Magnetic moments of GdRu12C6 (R-3m)

The starting structure is that of YNi12B6 (R-3m), with Y replaced by Gd, Ni replaced by Ru, and B replaced by C.

Method
VASP relaxed the atoms and the lattice in PBE+U, with PBE PAW potentials (C, Ru_pv, Gd), a 520 eV cutoff, Gaussian smearing of 0.1 eV, U = 6 eV on Gd f and 5×5×5 k-points along the computed cell's own vectors. The spins are collinear and spin–orbit coupling is left out, so no moment has an orbital part. An atom's moment is the part within a sphere round it, so the atoms' moments needn't add up to the cell's.

Computing times, on virtual CPUs of a shared server
Method | k-points | Work | Runs | Total CPU time
PBE+U (VASP) | 5×5×5 | 1 cell of 19 atoms, relaxed | 3 | 62 min
A total includes any relaxation, mostly from another method's geometry, and further runs for band edges, spin states, other properties or references, whose cells and meshes can differ.

A machine-learned potential finds that the relaxed structure, once disturbed, distorts and gains about 23 meV per atom or more. The PBE+U formation energy is against the pure elements, each relaxed by the same method, and has no fitted corrections. In a test on known compounds, such values lay typically 0.05 eV per atom from measured enthalpies, and over 0.18 in one case of ten.

Structure
The crystal is trigonal (R-3m). Its 19-atom cell in fractional coordinates:
a, b, c = 6.347, 6.347, 6.347 Å; α, β, γ = 103°, 103°, 103°
C 0.3347 0.7694 0.7694
C 0.7694 0.7694 0.3347
C 0.7694 0.3347 0.7694
C 0.6653 0.2306 0.2306
C 0.2306 0.2306 0.6653
C 0.2306 0.6653 0.2306
Ru 0.8624 0.1376 0.5
Ru 0.1376 0.5 0.8624
Ru 0.5 0.8624 0.1376
Ru 0.8624 0.5 0.1376
Ru 0.5 0.1376 0.8624
Ru 0.1376 0.8624 0.5
Ru 0.816 0.5511 0.5511
Ru 0.5511 0.5511 0.816
Ru 0.5511 0.816 0.5511
Ru 0.184 0.4489 0.4489
Ru 0.4489 0.4489 0.184
Ru 0.4489 0.184 0.4489
Gd 0 0 0

Spin moments in μB, in the same order of atoms:
PBE+U: 0.00 0.00 0.00 0.00 0.00 0.00 −0.01 −0.01 −0.01 −0.01 −0.01 −0.01 −0.02 −0.02 −0.02 −0.02 −0.02 −0.02 6.89

Results
Net spin moment of the 19-atom cell: PBE+U gives 7.00 μB
Formation energy: PBE+U gives 0.328 eV/atom
Volume: PBE+U gives 12.23 Å³ per atom

In PBE+U the state given has parallel spins, and no gap or one of under 0.1 eV. Its spins started with sizes of 7 μB on Gd. The crystal was relaxed from a start with parallel spins. No other order was tried, so the true one is left open. The relaxation kept the symmetry of the atoms and their starting spins. Any distortions of under 0.02 Å were then averaged out.

As the formation energy is positive, the crystal is unstable against its elements in this method.